Computed properties of Ti6MoAlC4 (P-6m2)

This crystal was built from Ti6TaAlC4 (P-6m2; itself made from Ti3AlC2 by substitution) by replacing Ta by Mo.

Method
We optimised the atoms and lattice with plane-wave r2SCAN in our DFT code, keeping the symmetry. For comparison we relaxed it with the hybrid HSE06 (our DFT code) and PBEsol (our DFT code).

Computing times, on virtual CPUs of a shared Intel Xeon server
Method | k-points | One run
r2SCAN (our DFT code) | 13×13×2 | 2.3 min on 1 CPU
r2SCAN (VASP) | 13×13×2 | not given
PBEsol (our DFT code) | 13×13×2 | 58 s on 1 CPU
r2SCAN+D3(BJ)-ATM+SOC (our DFT code) | 13×13×2 | 3.2 min on 4 CPUs
HSE06 (our DFT code) | 12×12×2 | 2.1 min on 6 CPUs
HISS (our DFT code) | 12×12×2 | 2 min on 6 CPUs
One run is the wall time to compute the 12-atom cell from scratch, at fixed geometry with those k-points, plus any analysis of its bands, orbitals and charges, which differs between methods.

A machine-learned potential finds that this structure, once disturbed, distorts and gains at least 13 meV per atom. The formation energy's elemental references include diamond-cubic C. HSE06 tends to make a metal's bands too wide and its moments too large, so a GGA is often nearer to measurement. The density of states is a broadened average over interpolated bands, and can be 20% or more from the value at the Fermi level itself.

Properties
Property | r2SCAN | HSE06 | PBEsol
Formation energy (eV/atom) | −0.787 | −0.777 | −0.711
Volume per atom (Å³) | 12.54 | 12.37 | 12.26
Density of states within 0.4 eV of E_F (states/eV per atom) | 0.46 | 0.36 | 0.48
Highest phonon at Γ (cm⁻¹) | n/a | n/a | 679

It has no band gap in r2SCAN, and the states at the Fermi level are mainly Ti d and Mo d. It has none in HSE06 or HISS either.

Stability
At 0 K, PBEsol finds it unstable against strain.

Structure
data_Ti6MoAlC4
_symmetry_space_group_name_H-M 'P-6m2'
_symmetry_Int_Tables_number 187
_cell_length_a 3.032
_cell_length_b 3.032
_cell_length_c 18.904
_cell_angle_alpha 90
_cell_angle_beta 90
_cell_angle_gamma 120
loop_
_atom_site_label
_atom_site_fract_x
_atom_site_fract_y
_atom_site_fract_z
C1 0.3333 0.6667 0.1791
C2 0.6667 0.3333 0.3163
Al1 0 0 0
Ti1 0.6667 0.3333 0.1213
Ti2 0.3333 0.6667 0.3758
Ti3 0 0 0.2479
Mo1 0 0 0.5